Relaxed structures from a DFT study of Na on Ti's site in PbTiO3 (P4mm)

They can include metastable forms and reference structures, such as a clean host or a free molecule. Learned potentials proposed many of the starting structures, and made any amorphous part.

A periodic cell (NaO36Pb12Ti11, charge -3), relaxed in r2SCAN:
60
Lattice="7.6846 -3.8423 4.4826 3.8423 7.6846 -4.4826 -3.8423 7.6846 4.4826" pbc="T T T"
Pb 3.892 7.74 -4.333
O 3.822 5.712 -2.827
Ti 5.775 5.74 -2.363
O 1.931 1.932 -0.668
O 1.902 5.795 -0.656
O 5.775 5.796 -0.587
O 1.951 9.597 -0.59
Pb 7.701 3.842 0.059
Pb 0.01 7.659 0.086
Pb 3.943 7.761 0.08
Pb 7.605 7.757 0.089
Pb 3.927 11.45 0.082
Pb -0.013 11.564 0.056
Pb 0.064 3.782 0.168
Pb 3.779 3.792 0.172
O 1.911 -0.169 1.586
O -0.167 1.916 1.582
O 4.008 1.926 1.606
O 7.688 1.901 1.616
O 1.924 4.019 1.596
O 1.919 7.704 1.636
O -0.012 9.599 1.631
O 1.911 11.503 1.635
O 5.799 -0.008 1.684
O 9.552 3.829 1.65
O 5.813 3.853 1.694
O 0.001 5.81 1.686
O 3.873 5.802 1.707
O 7.666 5.773 1.652
O 3.804 9.599 1.748
O 5.782 7.65 1.774
Ti 5.778 1.92 2.143
Ti 9.605 1.924 2.076
Ti 1.939 5.791 2.148
Ti 9.586 5.777 2.113
Ti 1.897 9.609 2.109
Ti 5.77 9.612 2.06
Ti 5.77 5.741 2.162
Na 1.919 1.922 2.26
O 5.717 -1.886 3.896
O 5.748 1.935 3.921
O -1.884 5.712 3.899
O 1.932 5.731 3.921
O 5.784 5.733 3.927
O 1.927 9.606 3.865
O 5.737 9.58 3.886
O 1.927 1.916 4.451
Pb 3.849 7.707 4.543
Pb 3.746 3.743 4.573
Pb -0.071 7.747 4.657
O 3.836 5.747 6.144
O 5.741 7.673 6.104
O 5.731 0.027 6.175
O 5.76 3.839 6.15
O 0.02 5.717 6.17
O 3.879 1.938 6.259
O 1.925 3.875 6.257
Ti 5.744 5.749 6.536
Ti 5.79 1.915 6.629
Ti 1.915 5.788 6.625

A periodic cell (NaO36Pb12Ti11, charge -1), relaxed in r2SCAN:
60
Lattice="7.6846 -3.8423 4.4826 3.8423 7.6846 -4.4826 -3.8423 7.6846 4.4826" pbc="T T T"
Pb 3.854 7.757 -4.348
O 3.848 5.775 -2.819
Ti 5.827 5.845 -2.474
O 1.992 2.019 -0.703
O 1.912 5.794 -0.662
O 6.079 6.115 -0.69
O 1.91 9.574 -0.564
Pb 0.069 3.792 0.132
Pb 3.743 3.782 0.099
Pb 7.605 3.821 0.079
Pb 0.06 7.673 0.117
Pb 3.999 7.685 0.079
Pb 0.008 11.572 0.087
Pb 7.647 7.648 0.297
O 1.93 -0.126 1.381
O 4.018 1.934 1.437
O 1.967 4.002 1.542
O 5.766 -0.01 1.559
O -0.208 1.952 1.569
O 9.507 3.851 1.637
O 7.626 5.802 1.647
O 1.909 7.681 1.615
O 0.019 9.605 1.614
O 3.883 9.552 1.599
O 1.982 11.538 1.613
O 7.648 1.883 1.686
O -0.019 5.738 1.666
O 3.903 5.821 1.695
O 5.814 3.837 1.819
O 5.818 7.632 1.914
Ti 1.958 9.615 2.018
Ti 5.704 1.867 2.146
Ti 9.577 1.923 2.074
Ti 9.569 5.726 2.146
Ti 1.953 5.768 2.119
Na 1.941 1.902 2.221
Ti 5.771 9.611 2.157
Ti 5.723 5.708 2.284
O 5.368 -1.605 3.819
O 2.034 9.612 3.771
O 5.42 1.649 3.92
O -1.818 5.624 3.91
O 1.962 5.708 3.887
O 5.654 9.633 3.936
O 5.727 5.698 4.046
O 2.367 1.476 4.36
Pb 0.021 3.871 4.528
Pb 3.825 7.725 4.523
Pb -0.038 7.8 4.464
Pb 3.775 3.725 4.628
O 0.024 5.739 5.964
O 5.595 0.009 6.13
O 5.756 7.697 6.098
O 5.774 3.825 6.186
O 1.887 3.852 6.213
O 3.802 5.75 6.251
O 3.867 1.99 6.429
Ti 5.738 5.78 6.504
Ti 5.783 1.927 6.646
Ti 1.859 5.832 6.553

A periodic cell (NaO36Pb12Ti11, charge -2, atomic moments summing to 0.9 μB), relaxed in r2SCAN:
60
Lattice="7.6846 -3.8423 4.4826 3.8423 7.6846 -4.4826 -3.8423 7.6846 4.4826" pbc="T T T"
Pb 3.879 7.761 -4.337
O 3.833 5.725 -2.83
Ti 5.78 5.778 -2.401
O 1.956 1.964 -0.676
O 1.912 5.795 -0.663
O 5.851 5.899 -0.618
O 1.934 9.599 -0.592
Pb 0.068 3.791 0.144
Pb 7.662 3.854 0.064
Pb 0.021 7.653 0.093
Pb 3.926 7.708 0.081
Pb 3.856 11.545 0.085
Pb -0.005 11.56 0.063
Pb 3.777 3.786 0.157
Pb 7.602 7.727 0.219
O 1.923 -0.155 1.519
O -0.173 1.93 1.574
O 4.017 1.929 1.558
O 7.678 1.897 1.638
O 9.544 3.838 1.642
O 1.944 4.015 1.578
O 7.653 5.787 1.644
O 1.917 7.693 1.628
O 0.007 9.6 1.627
O 1.948 11.51 1.616
O 5.788 -0.015 1.661
O 5.817 3.853 1.724
O 0 5.782 1.678
O 3.882 5.805 1.709
O 3.847 9.581 1.678
O 5.79 7.643 1.859
Ti 9.596 1.922 2.071
Ti 1.942 5.779 2.147
Ti 9.585 5.758 2.116
Ti 1.924 9.603 2.076
Ti 5.764 9.614 2.134
Na 1.928 1.921 2.237
Ti 5.767 1.909 2.152
Ti 5.75 5.733 2.213
O 1.973 9.599 3.828
O 5.642 -1.858 3.868
O 5.672 1.883 3.934
O -1.832 5.649 3.904
O 1.94 5.725 3.919
O 5.717 9.608 3.927
O 5.769 5.703 3.976
O 2.098 1.714 4.418
Pb 3.831 7.714 4.548
Pb 3.801 3.769 4.601
Pb -0.054 7.775 4.601
O 5.695 0.021 6.14
O 0.021 5.709 6.097
O 5.747 7.677 6.104
O 1.916 3.844 6.208
O 5.773 3.831 6.173
O 3.833 5.736 6.172
O 3.877 1.951 6.329
Ti 5.756 5.763 6.531
Ti 5.796 1.915 6.634
Ti 1.908 5.791 6.596

A periodic cell (NaO69Pb23Ti22, charge -3), relaxed in r2SCAN:
115
Lattice="-11.5269 3.8423 0 0 -11.5269 4.4826 -3.8423 7.6846 8.9651" pbc="T T T"
Pb -11.467 3.902 0.2
O -9.6 -0.024 1.639
O -9.604 3.663 1.627
O -3.846 -1.956 1.67
O -5.741 -0.016 1.672
O -1.964 -0.032 1.721
O -11.542 1.858 1.73
O -7.658 1.864 1.718
O -3.855 1.896 1.664
Ti -9.609 -1.917 2.111
Ti -5.762 -1.923 2.119
Ti -5.758 1.921 2.149
Ti -1.919 -1.928 2.151
Ti -9.596 1.893 2.164
Ti -1.945 1.917 2.166
O -9.603 -5.758 3.845
O -5.71 -5.759 3.86
O -1.943 -5.748 3.89
O -9.606 -1.861 3.859
O -5.751 -1.908 3.877
O -1.938 -1.938 3.91
O -9.597 1.936 3.942
O -5.742 1.903 3.909
O -1.9 1.914 3.946
O -9.601 5.763 4.479
Pb -3.843 -7.683 4.602
Pb -3.858 -3.834 4.592
Pb -11.539 0.006 4.597
Pb -7.676 0.002 4.587
Pb -3.824 -0.002 4.587
Pb -3.844 3.843 4.591
Pb -11.436 3.931 4.596
Pb -7.77 3.927 4.594
Pb -7.744 -7.62 4.685
Pb -11.473 -3.902 4.678
Pb -7.744 -3.897 4.674
O -11.703 -5.765 6.105
O -7.509 -5.754 6.107
O -3.83 -5.734 6.149
O -9.607 -3.666 6.098
O -9.608 0.013 6.139
O -5.712 -7.697 6.219
O -1.973 -7.663 6.212
O -5.72 -3.808 6.205
O -1.944 -3.823 6.168
O -11.552 -1.865 6.198
O -7.662 -1.862 6.201
O -3.835 -1.889 6.166
O -5.741 0.012 6.155
O -11.529 1.917 6.185
O -7.685 1.912 6.176
O -3.85 1.929 6.157
O -13.451 3.849 6.18
O -5.754 3.848 6.174
O -13.452 7.678 6.154
O -9.602 3.798 6.271
O -11.569 5.764 6.275
O -7.638 5.767 6.28
Ti -1.924 -5.755 6.637
Ti -9.607 -1.901 6.642
Ti -5.76 -1.91 6.636
Ti -1.916 -1.909 6.621
Ti -9.608 1.902 6.637
Ti -5.775 1.931 6.605
Ti -13.469 5.765 6.635
Ti -9.601 5.768 6.557
Ti -5.736 5.765 6.647
Ti -5.742 -5.755 6.654
Na -9.606 -5.762 6.772
O -13.446 9.549 8.346
O -5.783 -5.753 8.433
O -13.467 -1.902 8.396
O -9.61 -1.944 8.42
O -5.748 -1.898 8.395
O -13.456 1.92 8.383
O -9.607 1.877 8.401
O -5.763 1.912 8.363
O -9.61 5.746 8.385
O -5.731 5.744 8.406
O -13.487 5.763 8.397
Pb -11.497 3.874 9.039
Pb -7.699 3.866 9.042
Pb -11.493 7.683 9.048
Pb -11.439 -3.931 9.075
Pb -7.78 -3.937 9.074
Pb -3.868 -3.847 9.076
Pb -11.529 -0.023 9.073
Pb -7.684 -0.021 9.066
Pb -3.852 0.005 9.07
Pb -3.846 3.862 9.071
Pb -7.684 7.665 9.059
O -3.831 -5.765 10.636
O -7.694 -1.912 10.643
O -3.846 -1.915 10.634
O -13.45 -0.001 10.633
O -9.605 0.005 10.638
O -5.77 0.002 10.636
O -11.525 1.919 10.627
O -7.685 1.913 10.618
O -3.855 1.92 10.643
O -13.448 3.845 10.623
O -9.609 3.836 10.62
O -5.785 3.827 10.641
O -11.523 5.759 10.626
O -5.756 -3.846 10.657
O -11.519 -1.915 10.652
O -9.606 -3.799 10.762
Ti -13.433 -1.936 11.082
Ti -9.606 -1.898 11.133
Ti -5.782 -1.93 11.086
Ti -13.444 1.925 11.056
Ti -9.601 1.923 11.077
Ti -5.772 1.923 11.1
O -5.818 -1.922 12.832
O -9.594 -1.894 12.891

A periodic cell (NaO69Pb23Ti22, charge -1), relaxed in r2SCAN:
115
Lattice="-11.5269 3.8423 0 0 -11.5269 4.4826 -3.8423 7.6846 8.9651" pbc="T T T"
Pb -11.516 3.929 0.191
O -9.586 3.674 1.48
O -7.673 1.892 1.561
O -3.863 -1.955 1.702
O -9.595 0.003 1.698
O -3.908 1.929 1.738
O -5.782 0.014 1.765
O -1.998 -0.025 1.765
O -11.523 1.897 1.837
Ti -9.555 1.975 2.128
Ti -5.841 1.978 2.104
Ti -9.615 -1.892 2.151
Ti -5.779 -1.909 2.152
Ti -1.923 -1.917 2.188
Ti -1.973 1.909 2.214
O -9.635 -5.732 3.835
O -5.678 -5.744 3.834
O -1.933 -5.716 3.915
O -5.757 -1.925 3.911
O -9.621 -1.85 3.9
O -9.306 2.232 3.912
O -6.1 2.249 3.875
O -1.994 -1.91 3.952
O -1.945 1.903 3.991
O -9.145 5.291 4.379
Pb -7.76 -7.604 4.509
Pb -3.879 3.844 4.547
Pb -3.836 -7.692 4.578
Pb -7.791 -3.878 4.635
Pb -3.904 -3.873 4.608
Pb -11.587 -0.053 4.621
Pb -3.809 -0.06 4.588
Pb -7.704 -0.002 4.594
Pb -11.408 3.858 4.599
Pb -11.485 -3.927 4.713
Pb -7.691 3.798 4.809
O -5.757 -7.705 6.048
O -7.533 -5.773 5.952
O -9.611 -3.671 6.131
O -9.602 0.04 6.137
O -11.507 5.727 6.148
O -13.423 7.666 6.076
O -1.978 -7.667 6.231
O -11.721 -5.783 6.156
O -3.868 -5.761 6.2
O -1.957 -3.824 6.174
O -3.867 -1.881 6.165
O -11.568 -1.843 6.2
O -7.672 -1.844 6.217
O -5.772 0.036 6.168
O -11.532 1.941 6.198
O -7.698 1.968 6.175
O -3.875 1.984 6.151
O -13.49 3.843 6.156
O -5.876 3.854 6.159
O -5.754 -3.837 6.291
O -9.586 3.783 6.429
O -7.635 5.811 6.445
Ti -5.832 -5.816 6.605
Ti -1.956 -5.777 6.642
Ti -1.949 -1.921 6.618
Ti -9.58 5.74 6.643
Ti -13.438 5.755 6.555
Na -9.583 -5.798 6.744
Ti -9.612 -1.9 6.654
Ti -5.789 -1.94 6.652
Ti -9.651 1.885 6.72
Ti -5.737 1.889 6.653
Ti -5.74 5.791 6.721
O -13.447 5.781 8.313
O -13.489 9.488 8.315
O -6.073 -6.049 8.387
O -13.456 -1.946 8.408
O -9.631 -1.919 8.43
O -5.753 -1.902 8.408
O -13.501 1.903 8.38
O -5.741 1.902 8.401
O -9.658 5.804 8.421
O -9.624 1.816 8.478
O -5.672 5.754 8.474
Pb -11.536 7.675 9.034
Pb -7.711 -3.994 9.075
Pb -11.552 -3.823 9.067
Pb -3.841 -3.814 9.079
Pb -11.522 -0.023 9.079
Pb -7.683 -0.042 9.076
Pb -3.846 0.027 9.075
Pb -11.52 3.878 9.076
Pb -7.683 3.873 9.097
Pb -3.822 3.884 9.118
Pb -7.712 7.693 9.12
O -3.867 -5.841 10.615
O -9.619 -3.882 10.605
O -5.735 -3.875 10.629
O -11.534 -1.959 10.618
O -7.686 -1.962 10.617
O -3.855 -1.932 10.602
O -13.488 -0.024 10.634
O -11.542 1.896 10.644
O -7.672 1.911 10.625
O -9.621 3.84 10.62
O -13.461 3.854 10.625
O -9.605 -0.034 10.662
O -5.771 -0.003 10.667
O -3.849 1.926 10.663
O -5.777 3.84 10.679
O -11.541 5.751 10.655
Ti -13.458 1.939 11.049
Ti -9.591 -1.952 11.074
Ti -13.47 -1.95 11.057
Ti -5.784 -1.928 11.075
Ti -9.592 1.918 11.052
Ti -5.765 1.929 11.118
O -9.565 -1.997 12.827
O -5.834 -1.951 12.822

A periodic cell (NaO69Pb23Ti22, charge -2, atomic moments summing to 0.9 μB), relaxed in r2SCAN:
115
Lattice="-11.5269 3.8423 0 0 -11.5269 4.4826 -3.8423 7.6846 8.9651" pbc="T T T"
Pb -11.462 3.908 0.198
O -9.593 -0.02 1.647
O -9.594 3.662 1.617
O -3.84 -1.958 1.666
O -5.733 -0.014 1.675
O -1.961 -0.034 1.728
O -11.536 1.857 1.747
O -7.65 1.863 1.726
O -3.849 1.898 1.667
Ti -9.603 -1.911 2.119
Ti -5.754 -1.917 2.119
Ti -1.912 -1.925 2.154
Ti -9.592 1.898 2.174
Ti -5.756 1.924 2.157
Ti -1.942 1.914 2.176
O -9.598 -5.759 3.852
O -5.694 -5.753 3.858
O -1.941 -5.739 3.892
O -9.602 -1.854 3.867
O -5.733 -1.906 3.877
O -1.949 -1.941 3.914
O -5.734 1.902 3.919
O -1.892 1.907 3.957
O -9.582 1.963 3.955
O -9.558 5.702 4.475
Pb -3.836 -7.682 4.609
Pb -3.848 -3.836 4.6
Pb -11.538 0.001 4.608
Pb -7.67 0.005 4.605
Pb -3.822 -0.01 4.596
Pb -3.856 3.837 4.596
Pb -11.431 3.928 4.611
Pb -7.786 3.936 4.61
Pb -7.736 -7.615 4.686
Pb -11.469 -3.905 4.685
Pb -7.734 -3.895 4.676
O -11.702 -5.767 6.101
O -7.501 -5.754 6.098
O -9.599 -3.664 6.091
O -9.606 0.015 6.137
O -13.433 7.677 6.132
O -5.705 -7.7 6.222
O -1.967 -7.661 6.218
O -3.824 -5.731 6.162
O -5.714 -3.803 6.215
O -1.937 -3.821 6.172
O -11.549 -1.862 6.195
O -7.652 -1.85 6.217
O -3.829 -1.888 6.17
O -5.727 0.016 6.157
O -11.524 1.919 6.196
O -7.681 1.903 6.196
O -3.843 1.94 6.162
O -5.747 3.849 6.184
O -13.448 3.852 6.186
O -9.594 3.797 6.309
O -11.553 5.763 6.273
O -7.634 5.772 6.306
Ti -1.916 -5.761 6.644
Ti -9.599 -1.899 6.644
Ti -5.753 -1.912 6.646
Ti -1.912 -1.912 6.627
Ti -5.771 1.93 6.611
Ti -13.464 5.761 6.63
Ti -9.601 5.769 6.581
Ti -5.736 -5.756 6.659
Ti -9.605 1.901 6.654
Ti -5.735 5.764 6.656
Na -9.604 -5.755 6.765
O -13.438 9.531 8.34
O -5.798 -5.76 8.438
O -13.438 -1.915 8.405
O -9.612 -1.938 8.423
O -5.731 -1.901 8.408
O -13.456 1.918 8.389
O -9.605 1.854 8.419
O -5.756 1.908 8.37
O -5.714 5.742 8.417
O -13.483 5.773 8.393
O -9.609 5.76 8.403
Pb -11.469 -3.894 9.102
Pb -7.768 -3.933 9.092
Pb -3.86 -3.84 9.083
Pb -11.517 -0.017 9.075
Pb -7.676 -0.012 9.066
Pb -3.842 0.012 9.076
Pb -11.493 3.883 9.052
Pb -7.684 3.871 9.056
Pb -3.836 3.867 9.076
Pb -11.495 7.693 9.058
Pb -7.683 7.674 9.069
O -3.823 -5.773 10.638
O -5.743 -3.849 10.649
O -11.511 -1.924 10.637
O -7.687 -1.918 10.642
O -3.837 -1.917 10.631
O -13.443 -0.003 10.634
O -9.601 0.001 10.642
O -5.762 0.002 10.634
O -11.521 1.92 10.634
O -7.678 1.911 10.617
O -3.847 1.922 10.65
O -13.442 3.846 10.624
O -9.604 3.837 10.613
O -5.781 3.825 10.636
O -11.519 5.76 10.633
O -9.601 -3.807 10.743
Ti -13.434 -1.933 11.074
Ti -9.595 -1.897 11.124
Ti -5.774 -1.927 11.078
Ti -13.436 1.927 11.058
Ti -9.591 1.926 11.073
Ti -5.764 1.927 11.1
O -5.815 -1.926 12.825
O -9.584 -1.905 12.883

A periodic cell (NaO36Pb12Ti11, charge -1), relaxed in HSE06:
60
Lattice="7.6846 -3.8423 4.4826 3.8423 7.6846 -4.4826 -3.8423 7.6846 4.4826" pbc="T T T"
Pb 3.863 7.746 -4.326
O 3.842 5.773 -2.815
Ti 5.826 5.839 -2.457
O 1.981 2.007 -0.717
O 1.909 5.803 -0.695
O 6.074 6.096 -0.715
O 1.906 9.577 -0.602
Pb 0.062 3.809 0.149
Pb 3.758 3.789 0.125
Pb 7.603 3.814 0.108
Pb 0.043 7.68 0.145
Pb 4.01 7.68 0.121
Pb 0.006 11.564 0.124
Pb 3.86 11.566 0.087
Pb 7.641 7.633 0.338
O 1.933 -0.147 1.385
O 4.044 1.938 1.421
O 1.968 4.023 1.521
O 5.764 -0.018 1.563
O -0.228 1.962 1.562
O 9.502 3.849 1.637
O 7.623 5.809 1.624
O 1.91 7.679 1.598
O 3.89 9.55 1.585
O 0.018 9.608 1.619
O 1.984 11.533 1.61
O 7.648 1.879 1.674
O -0.031 5.734 1.664
O 3.903 5.825 1.697
O 5.817 3.848 1.813
O 5.82 7.632 1.922
Ti 1.962 9.612 2.019
Ti 9.576 1.923 2.082
Ti 9.567 5.717 2.146
Ti 1.946 5.774 2.117
Na 1.952 1.906 2.219
Ti 5.712 1.872 2.153
Ti 5.779 9.606 2.17
Ti 5.716 5.713 2.285
O 2.041 9.603 3.73
O 5.349 -1.588 3.797
O 1.961 5.71 3.846
O 5.445 1.672 3.884
O -1.822 5.629 3.876
O 5.653 9.635 3.905
O 5.727 5.697 4.013
O 2.427 1.423 4.319
Pb -0.032 7.793 4.486
Pb 3.821 7.715 4.56
Pb 3.785 3.723 4.68
O 0.026 5.737 5.969
O 5.565 0.014 6.108
O 5.755 7.693 6.105
O 5.775 3.832 6.188
O 1.88 3.85 6.203
O 3.798 5.751 6.255
O 3.864 2.01 6.435
Ti 5.734 5.783 6.529
Ti 1.852 5.839 6.574
Ti 5.773 1.936 6.652

A periodic cell (NaO36Pb12Ti11, charge -3), relaxed in HSE06:
60
Lattice="7.6846 -3.8423 4.4826 3.8423 7.6846 -4.4826 -3.8423 7.6846 4.4826" pbc="T T T"
Pb 3.887 7.737 -4.302
O 3.82 5.709 -2.834
Ti 5.779 5.73 -2.366
O 1.926 1.93 -0.691
O 1.905 5.799 -0.696
O 5.78 5.797 -0.628
O 1.951 9.598 -0.626
Pb 7.698 3.849 0.092
Pb 0.004 7.664 0.119
Pb 3.958 7.775 0.114
Pb 7.597 7.769 0.122
Pb 3.94 11.444 0.115
Pb -0.011 11.558 0.09
Pb 0.05 3.792 0.196
Pb 3.785 3.802 0.202
O 1.912 -0.188 1.578
O -0.189 1.918 1.575
O 4.024 1.926 1.598
O 7.688 1.9 1.606
O 9.549 3.827 1.644
O 1.923 4.038 1.587
O 1.916 7.706 1.635
O -0.016 9.599 1.633
O 1.91 11.498 1.631
O 5.801 -0.01 1.681
O 5.814 3.854 1.692
O 0 5.814 1.683
O 3.877 5.803 1.708
O 7.662 5.772 1.65
O 3.802 9.6 1.741
O 5.784 7.647 1.767
Ti 5.784 1.921 2.144
Ti 9.605 1.924 2.078
Ti 1.943 5.799 2.146
Ti 9.574 5.78 2.116
Ti 1.898 9.609 2.113
Ti 5.771 9.612 2.07
Ti 5.768 5.741 2.169
Na 1.914 1.921 2.281
O 1.93 9.607 3.83
O 5.732 9.575 3.849
O 5.714 -1.887 3.864
O 5.743 1.938 3.884
O -1.884 5.708 3.867
O 1.937 5.727 3.883
O 5.784 5.734 3.895
O 1.93 1.916 4.471
Pb 3.742 3.737 4.608
Pb 3.849 7.696 4.576
Pb -0.061 7.735 4.684
O 5.74 7.67 6.1
O 5.731 0.03 6.175
O 5.764 3.838 6.154
O 1.928 3.875 6.25
O 0.024 5.717 6.167
O 3.836 5.748 6.151
O 3.881 1.938 6.256
Ti 5.741 5.746 6.549
Ti 5.791 1.914 6.636
Ti 1.915 5.789 6.632

A periodic cell (NaO36Pb12Ti11, charge -2, net moment 1 μB), relaxed in HSE06:
60
Lattice="7.6846 -3.8423 4.4826 3.8423 7.6846 -4.4826 -3.8423 7.6846 4.4826" pbc="T T T"
Pb 3.875 7.754 -4.309
O 3.822 5.723 -2.832
Ti 5.769 5.765 -2.388
O 1.948 1.956 -0.686
O 1.916 5.815 -0.694
O 5.829 5.865 -0.649
O 1.92 9.597 -0.627
Pb 7.651 3.859 0.096
Pb 0.006 7.659 0.122
Pb 3.923 7.696 0.133
Pb -0.012 11.546 0.101
Pb 3.85 11.556 0.128
Pb 0.047 3.805 0.175
Pb 3.784 3.795 0.184
Pb 7.585 7.749 0.268
O 1.922 -0.18 1.518
O 4.042 1.933 1.547
O -0.202 1.937 1.568
O 7.674 1.894 1.638
O 9.528 3.841 1.649
O 1.938 4.038 1.564
O 7.64 5.81 1.629
O 1.918 7.694 1.619
O 0.002 9.605 1.636
O 1.943 11.506 1.602
O 5.787 -0.02 1.676
O 5.819 3.862 1.732
O -0.009 5.788 1.681
O 3.878 5.812 1.713
O 3.846 9.583 1.664
O 5.781 7.649 1.862
Ti 9.591 1.927 2.078
Ti 1.931 5.785 2.149
Ti 9.569 5.756 2.117
Ti 1.926 9.603 2.076
Ti 5.759 9.614 2.148
Na 1.925 1.921 2.223
Ti 5.771 1.914 2.167
Ti 5.74 5.737 2.217
O 5.635 -1.865 3.842
O 1.982 9.606 3.787
O 5.683 1.908 3.907
O -1.833 5.65 3.873
O 1.937 5.726 3.884
O 5.763 5.704 3.945
O 5.692 9.616 3.894
O 2.13 1.709 4.394
Pb 3.801 3.77 4.65
Pb 3.818 7.699 4.592
Pb -0.043 7.758 4.635
O 5.674 0.028 6.125
O 0.018 5.7 6.101
O 5.741 7.676 6.11
O 1.913 3.84 6.199
O 5.771 3.837 6.181
O 3.832 5.735 6.183
O 3.87 1.96 6.348
Ti 5.784 1.919 6.642
Ti 1.903 5.784 6.612
Ti 5.752 5.764 6.556

A periodic cell (NaO36Pb12Ti11, charge -1), relaxed in DD-RSH-CAM:
60
Lattice="7.6846 -3.8423 4.4826 3.8423 7.6846 -4.4826 -3.8423 7.6846 4.4826" pbc="T T T"
Pb 3.869 7.747 -4.305
O 3.841 5.771 -2.814
Ti 5.828 5.828 -2.453
O 1.984 2.005 -0.729
O 1.902 5.798 -0.705
O 6.069 6.083 -0.729
O 1.894 9.579 -0.618
Pb 3.751 3.78 0.15
Pb 7.605 3.808 0.128
Pb 4.015 7.674 0.143
Pb 0.005 11.564 0.132
Pb 3.859 11.578 0.098
Pb 0.068 3.806 0.171
Pb 0.04 7.687 0.152
Pb 7.645 7.619 0.335
O 1.935 -0.16 1.393
O 4.056 1.938 1.428
O 1.964 4.032 1.527
O 5.764 -0.018 1.572
O -0.241 1.958 1.569
O 9.5 3.847 1.646
O 7.619 5.818 1.615
O 1.911 7.68 1.591
O 0.019 9.61 1.614
O 3.893 9.551 1.582
O 1.985 11.531 1.604
O 7.651 1.879 1.664
O -0.036 5.739 1.666
O 3.902 5.825 1.71
O 5.82 3.852 1.813
O 5.819 7.631 1.908
Ti 1.964 9.609 2.012
Ti 9.578 1.923 2.085
Ti 9.555 5.717 2.141
Ti 1.941 5.782 2.116
Na 1.959 1.9 2.229
Ti 5.723 1.877 2.155
Ti 5.78 9.604 2.17
Ti 5.716 5.716 2.282
O 2.045 9.6 3.709
O 5.337 -1.578 3.786
O 1.947 5.721 3.833
O 5.465 1.686 3.871
O -1.824 5.629 3.859
O 5.653 9.631 3.889
O 5.736 5.704 4.001
O 2.455 1.391 4.319
Pb -0.036 7.803 4.503
Pb 3.816 7.712 4.574
Pb 3.79 3.733 4.701
O 0.028 5.736 5.975
O 5.556 0.018 6.097
O 5.756 7.692 6.107
O 5.77 3.835 6.184
O 1.882 3.851 6.201
O 3.798 5.756 6.248
O 3.861 2.009 6.418
Ti 5.734 5.784 6.528
Ti 5.767 1.938 6.647
Ti 1.85 5.843 6.576

A periodic cell (NaO36Pb12Ti11, charge -3), relaxed in DD-RSH-CAM:
60
Lattice="7.6846 -3.8423 4.4826 3.8423 7.6846 -4.4826 -3.8423 7.6846 4.4826" pbc="T T T"
Pb 3.891 7.741 -4.29
O 3.817 5.709 -2.834
Ti 5.778 5.728 -2.368
O 1.926 1.931 -0.707
O 1.902 5.795 -0.711
O 5.78 5.793 -0.643
O 1.946 9.596 -0.637
Pb 7.699 3.845 0.106
Pb 0.002 7.661 0.137
Pb 3.956 7.772 0.138
Pb 7.602 7.768 0.146
Pb 3.935 11.45 0.135
Pb -0.013 11.562 0.101
Pb 0.053 3.789 0.215
Pb 3.783 3.797 0.221
O 1.913 -0.194 1.577
O -0.193 1.917 1.576
O 4.033 1.926 1.597
O 7.688 1.9 1.607
O 9.55 3.825 1.642
O 1.924 4.046 1.586
O 1.915 7.705 1.638
O -0.017 9.601 1.631
O 1.908 11.499 1.632
O 5.801 -0.012 1.686
O 5.817 3.857 1.696
O -0.003 5.814 1.687
O 3.879 5.801 1.713
O 7.664 5.77 1.652
O 3.797 9.601 1.727
O 5.785 7.641 1.755
Ti 5.771 9.611 2.047
Ti 5.789 1.921 2.143
Ti 9.602 1.923 2.076
Ti 1.942 5.802 2.149
Ti 9.572 5.78 2.118
Ti 1.897 9.608 2.11
Ti 5.769 5.741 2.17
Na 1.917 1.922 2.286
O 1.93 9.608 3.813
O 5.73 9.572 3.819
O 5.714 -1.892 3.851
O 5.747 1.937 3.871
O -1.886 5.711 3.857
O 1.937 5.73 3.873
O 5.786 5.738 3.884
O 1.929 1.913 4.473
Pb 3.745 3.74 4.63
Pb 3.847 7.698 4.59
Pb -0.063 7.74 4.7
O 3.838 5.751 6.148
O 5.739 7.67 6.095
O 5.732 0.031 6.177
O 3.886 1.939 6.245
O 5.764 3.84 6.152
O 1.927 3.88 6.237
O 0.025 5.718 6.168
Ti 5.742 5.747 6.548
Ti 5.789 1.916 6.638
Ti 1.917 5.788 6.632

A periodic cell (NaO36Pb12Ti11, charge -2, net moment 1 μB), relaxed in HSE06:
60
Lattice="7.6846 -3.8423 4.4826 3.8423 7.6846 -4.4826 -3.8423 7.6846 4.4826" pbc="T T T"
Pb 3.877 7.746 -4.315
O 3.817 5.713 -2.827
Ti 5.753 5.748 -2.373
O 1.947 1.946 -0.664
O 1.916 5.815 -0.685
O 5.795 5.798 -0.636
O 1.92 9.595 -0.616
Pb 7.669 3.841 0.088
Pb -0.002 7.662 0.118
Pb 3.891 7.691 0.142
Pb -0.02 11.534 0.086
Pb 3.854 11.553 0.136
Pb 0.054 3.803 0.178
Pb 3.794 3.795 0.195
Pb 7.655 7.702 0.207
O 1.919 -0.187 1.554
O -0.196 1.924 1.573
O 4.042 1.929 1.576
O 7.677 1.892 1.63
O 1.932 4.04 1.58
O 7.659 5.802 1.622
O 1.92 7.691 1.622
O -0.007 9.609 1.644
O 1.939 11.503 1.59
O 5.787 -0.021 1.688
O 9.541 3.829 1.654
O 5.825 3.866 1.721
O -0.013 5.795 1.687
O 3.876 5.815 1.715
O 3.837 9.585 1.693
O 5.787 7.658 1.791
Ti 9.595 1.926 2.086
Ti 9.578 5.75 2.128
Ti 1.925 9.6 2.077
Ti 5.764 9.614 2.129
Na 1.922 1.923 2.208
Ti 5.785 1.923 2.169
Ti 5.752 5.75 2.186
Ti 1.921 5.787 2.16
O 1.969 9.611 3.791
O 5.643 -1.865 3.851
O 5.741 1.929 3.91
O -1.847 5.651 3.864
O 1.922 5.734 3.898
O 5.776 5.727 3.915
O 5.712 9.593 3.881
O 1.984 1.855 4.399
Pb 3.821 7.699 4.591
Pb 3.81 3.81 4.658
Pb -0.044 7.757 4.65
O 5.698 0.024 6.131
O 0.016 5.692 6.113
O 5.738 7.669 6.12
O 5.763 3.843 6.168
O 1.922 3.853 6.226
O 3.839 5.737 6.168
O 3.866 1.95 6.277
Ti 5.775 1.912 6.63
Ti 1.907 5.782 6.617
Ti 5.76 5.765 6.579
